Relaxed structures: Pb2SnS2Se

In Pb2SnS2Se, every Sn atom was replaced by Zn or Cd. Each began in the structure of Pb2SnS2Se, and the atoms and the lattice relaxed within its symmetry.

Pb2CdS2Se (P3m1), relaxed in PBE (GPAW):
{"group": "P3m1", "cell": {"a": 4.176, "c": 10.212}, "sites": [["Cd", "1c", "2/3", "1/3", 0.3509], ["Pb", "1a", 0, 0, 0.6665], ["Pb", "1b", "1/3", "2/3", 0.0096], ["S", "1b", "1/3", "2/3", 0.4883], ["S", "1c", "2/3", "1/3", 0.8349], ["Se", "1a", 0, 0, 0.1943]]}

Pb2ZnS2Se (Cm), held on the lattice of Pb2SnS2Se, relaxed in PBE (GPAW):
{"group": "Cm", "cell": {"a": 7.407, "b": 4.253, "c": 10.435, "beta": 90.33}, "sites": [["Pb", "2a", 0.0875, 0, 0.9893], ["Pb", "2a", 0.2513, 0.5, 0.6533], ["S", "2a", 0.0829, 0, 0.5242], ["S", "2a", 0.4186, 0, 0.8528], ["Se", "2a", 0.2519, 0.5, 0.2211], ["Zn", "2a", 0.0855, 0, 0.3036]]}
